Computed properties of PtCuSn2 (Pnnm)

The starting structure is that of SnCu (P6_3/mmc), with 1/2 of the Cu replaced by Pt in one ordered arrangement.

PBEsol: plane-wave DFT (Quantum ESPRESSO), gave the structure
PET-OMat-S: machine-learned potential, relaxed for itself

Computing times, on virtual CPUs of a shared server
Method | k-points | One run
PBEsol (Quantum ESPRESSO) | 8×6×10 | 3 min on 16 CPUs
PET-OMat-S | n/a | under 1 s on 1 CPU
One run is the wall time to compute the 8-atom cell from scratch, at fixed geometry with those k-points, plus any analysis of its bands, orbitals and charges, which differs between methods.

The density of states is a broadened average over interpolated bands, and can be 20% or more from the value at the Fermi level itself.

The crystal is orthorhombic (Pnnm). Its primitive cell in fractional coordinates:
a, b, c = 5.213, 7.029, 4.17 Å; α, β, γ = 90°, 90°, 90°
Cu 0.5 0 0
Cu 0 0.5 0.5
Sn 0.2393 0.3421 0
Sn 0.7393 0.1579 0.5
Sn 0.2607 0.8421 0.5
Sn 0.7607 0.6579 0
Pt 0 0 0
Pt 0.5 0.5 0.5

Method | Formation energy (eV/atom) | Volume per atom (Å³) | Bulk modulus (GPa) | Density of states at E_F (states/eV per atom)
PBEsol | −0.360 | 19.10 | n/a | 0.37
PET-OMat-S | −0.341 | 20.00 | 108 | n/a

It has no band gap in PBEsol.

At 0 K, PET-OMat-S finds no imaginary vibration in a supercell of 32 atoms.